Relaxed structures: Sc3Ga3Al2N8

One point defect at a time was put into Sc3Ga3Al2N8: Sc vacancy (site 1 of 2); Ga vacancy (site 2 of 2). The perfect cell has 32 atoms. Its lattice was held, and the atoms relaxed.

Sc3Ga3Al2N8 (Cmm2), relaxed in r2SCAN+D3(BJ):
{"group": "Cmm2", "cell": {"a": 6.487, "b": 6.506, "c": 9.184}, "sites": [["Al", "2a", 0, 0, 0.0106], ["Al", "2a", 0, 0, 0.4888], ["Ga", "2b", 0, 0.5, 0.4901], ["Ga", "4c", 0.25, 0.25, 0.2547], ["N", "4d", 0.2352, 0, 0.8851], ["N", "4d", 0.2471, 0, 0.3744], ["N", "4e", 0, 0.234, 0.1348], ["N", "4e", 0, 0.2438, 0.6052], ["Sc", "2b", 0, 0.5, 0.0119], ["Sc", "4c", 0.25, 0.25, 0.7451]]}

A neutral Ga vacancy (site 2 of 2) in Sc3Ga3Al2N8 (Cmm2), 32-atom cell, spin-polarized, relaxed in r2SCAN:
{"group": "Imm2", "cell": {"a": 6.506, "b": 6.52, "c": 18.424}, "sites": [["Al", "2a", 0, 0, 0.0042], ["Al", "2a", 0, 0, 0.2421], ["Al", "2a", 0, 0, 0.5053], ["Al", "2a", 0, 0, 0.7479], ["Ga", "2b", 0, 0.5, 0.7451], ["Ga", "8e", 0.2476, 0.2445, 0.1264], ["N", "4c", 0.2186, 0, 0.6791], ["N", "4c", 0.2364, 0, 0.9428], ["N", "4c", 0.2385, 0, 0.4451], ["N", "4c", 0.2484, 0, 0.1863], ["N", "4d", 0, 0.2117, 0.3085], ["N", "4d", 0, 0.2314, 0.0675], ["N", "4d", 0, 0.2345, 0.5674], ["N", "4d", 0, 0.2449, 0.8027], ["Sc", "2b", 0, 0.5, 0.0075], ["Sc", "2b", 0, 0.5, 0.5053], ["Sc", "8e", 0.2497, 0.2471, 0.3732]]}

A neutral Ga vacancy (site 2 of 2) in Sc3Ga3Al2N8 (Cmm2), 32-atom cell, spin-polarized, relaxed in r2SCAN+D3(BJ):
{"group": "Imm2", "cell": {"a": 6.487, "b": 6.506, "c": 18.368}, "sites": [["Al", "2a", 0, 0, 0.0042], ["Al", "2a", 0, 0, 0.242], ["Al", "2a", 0, 0, 0.5053], ["Al", "2a", 0, 0, 0.748], ["Ga", "2b", 0, 0.5, 0.7451], ["Ga", "8e", 0.2475, 0.2447, 0.1265], ["N", "4c", 0.2194, 0, 0.6794], ["N", "4c", 0.2365, 0, 0.9429], ["N", "4c", 0.2383, 0, 0.445], ["N", "4c", 0.2486, 0, 0.1863], ["N", "4d", 0, 0.213, 0.308], ["N", "4d", 0, 0.2314, 0.0675], ["N", "4d", 0, 0.2342, 0.5676], ["N", "4d", 0, 0.245, 0.8027], ["Sc", "2b", 0, 0.5, 0.0075], ["Sc", "2b", 0, 0.5, 0.5055], ["Sc", "8e", 0.2495, 0.2473, 0.3731]]}
